Relaxed structures: NaLaSn2O6

In NaLaSn2O6, every Na atom was replaced by Li or K. Each began in the structure of NaLaSn2O6, and the atoms and the lattice relaxed within its symmetry.

NaLaSn2O6 (P4/mmm), unstable to distortion according to a learned potential, relaxed in PBE (Quantum ESPRESSO):
{"group": "P4/mmm", "cell": {"a": 4.064, "c": 8.255}, "sites": [["La", "1b", 0, 0, 0.5], ["Na", "1a", 0, 0, 0], ["O", "1c", 0.5, 0.5, 0], ["O", "1d", 0.5, 0.5, 0.5], ["O", "4i", 0, 0.5, 0.2816], ["Sn", "2h", 0.5, 0.5, 0.2446]]}

LiLaSn2O6 (P4/mmm), unstable to distortion according to a learned potential, relaxed in PBE (Quantum ESPRESSO):
{"group": "P4/mmm", "cell": {"a": 4.05, "c": 8.254}, "sites": [["La", "1b", 0, 0, 0.5], ["Li", "1a", 0, 0, 0], ["O", "1c", 0.5, 0.5, 0], ["O", "1d", 0.5, 0.5, 0.5], ["O", "4i", 0, 0.5, 0.2808], ["Sn", "2h", 0.5, 0.5, 0.2439]]}
